Relaxed structures: Ru7B3

The amount of C in Ru7B3 was varied, by putting it in place of one B atom in cells of 40 and 20 atoms. In each cell the atoms and the lattice relaxed.

C substituting for B in Ru7B3 (P63mc), 8.33% C, relaxed in r2SCAN (VASP):
40
Lattice="7.4643 0.0033 0.007 -3.7293 6.4659 -0.007 0.009 -0.0052 9.4222" pbc="T T T"
Ru 2.343 2.96 0.328
Ru 0.01 4.307 0.347
Ru 3.734 0.545 0.351
Ru 5.13 2.963 0.351
Ru -2.385 5.69 1.109
Ru 0 1.584 1.157
Ru 2.363 5.677 1.157
B 2.125 1.229 1.555
B 5.342 1.229 1.568
B 3.733 4.015 1.555
Ru 3.73 2.159 2.702
Ru -1.41 3.543 2.729
Ru 1.401 3.504 2.693
Ru -0.038 5.919 2.729
Ru 1.364 0.77 3.485
Ru 6.106 0.788 3.502
Ru 3.75 4.903 3.485
B 0.008 2.445 3.912
C -1.6 5.237 3.882
B 1.622 5.24 3.912
Ru -0.017 4.322 5.028
Ru 3.758 0.58 5.074
Ru 2.362 2.949 5.051
Ru 5.112 2.925 5.074
Ru 0.016 1.557 5.845
Ru -2.332 5.659 5.758
Ru 2.395 5.677 5.845
B 2.127 1.22 6.29
B 5.361 1.218 6.306
B 3.742 4.017 6.29
Ru 3.738 2.155 7.431
Ru -1.372 3.506 7.403
Ru 1.39 3.51 7.396
Ru 0.013 5.905 7.403
Ru 1.365 0.782 8.21
Ru 6.119 0.78 8.224
Ru 3.74 4.896 8.21
B 0.006 2.451 8.636
B -1.594 5.233 8.628
B 1.616 5.238 8.636

C substituting for B in Ru7B3 (P63mc), 8.33% C, relaxed in PBEsol (VASP):
40
Lattice="7.4173 0.0058 0.0061 -3.7037 6.4265 -0.0061 0.0078 -0.0045 9.3766" pbc="T T T"
Ru 3.71 0.544 0.331
Ru 2.331 2.942 0.309
Ru 5.097 2.947 0.331
Ru 0.013 4.281 0.354
Ru -2.365 5.654 1.12
Ru 0 1.577 1.163
Ru 2.347 5.644 1.163
B 2.113 1.225 1.551
B 5.308 1.224 1.563
B 3.709 3.99 1.551
Ru 3.71 2.146 2.695
Ru -1.399 3.522 2.7
Ru 1.393 3.484 2.661
Ru -0.036 5.882 2.7
Ru 1.366 0.76 3.483
Ru 6.066 0.786 3.498
Ru 3.738 4.869 3.483
B 0.013 2.432 3.894
C -1.591 5.207 3.867
B 1.614 5.205 3.894
Ru 3.729 0.58 5.03
Ru 2.344 2.935 5.009
Ru 5.077 2.913 5.03
Ru -0.026 4.303 5.005
Ru 0.013 1.554 5.825
Ru -2.315 5.625 5.753
Ru 2.375 5.644 5.825
B 2.114 1.22 6.263
B 5.324 1.214 6.275
B 3.715 3.992 6.263
Ru -1.362 3.486 7.349
Ru 1.38 3.492 7.344
Ru 0.014 5.868 7.349
Ru 3.716 2.143 7.402
Ru 1.359 0.778 8.18
Ru 6.076 0.78 8.196
Ru 3.719 4.867 8.18
B 0.008 2.438 8.598
B -1.581 5.201 8.592
B 1.606 5.206 8.598

C substituting for B in Ru7B3 (P63mc), 16.7% C, relaxed in r2SCAN (VASP):
20
Lattice="0.0116 -0.0067 4.713 7.4629 0.0037 0.0181 3.7347 6.4686 0" pbc="T T T"
Ru 2.35 2.956 0.336
Ru 7.45 4.323 0.341
Ru 3.756 0.568 0.387
Ru 5.121 2.931 0.387
Ru 5.121 5.668 1.021
Ru 7.476 1.575 1.163
Ru 9.844 5.676 1.163
B 2.123 1.224 1.565
B 5.358 1.219 1.602
B 3.736 4.018 1.565
Ru 3.731 2.159 2.729
Ru 8.867 3.505 2.713
Ru 6.06 3.54 2.752
Ru 7.433 5.919 2.752
Ru 1.365 0.773 3.484
Ru 6.116 0.781 3.521
Ru 3.748 4.9 3.484
B 7.472 2.448 3.933
C 5.869 5.237 3.882
B 9.085 5.242 3.933

C substituting for B in Ru7B3 (P63mc), 16.7% C, relaxed in PBEsol (VASP):
20
Lattice="0.0089 -0.0051 4.6893 7.4133 0.009 0.0138 3.7144 6.4336 0" pbc="T T T"
Ru 2.335 2.941 0.317
Ru 7.395 4.309 0.336
Ru 3.726 0.569 0.363
Ru 5.084 2.922 0.363
Ru 5.091 5.639 1.043
Ru 7.423 1.576 1.161
Ru 9.775 5.651 1.161
B 2.109 1.226 1.562
B 5.32 1.217 1.591
B 3.707 3.994 1.562
Ru 3.711 2.146 2.719
Ru 6.023 3.525 2.719
Ru 8.808 3.493 2.675
Ru 7.387 5.889 2.719
Ru 1.364 0.762 3.479
Ru 6.071 0.784 3.514
Ru 3.737 4.871 3.479
B 7.429 2.441 3.91
C 5.831 5.211 3.87
B 9.029 5.213 3.91
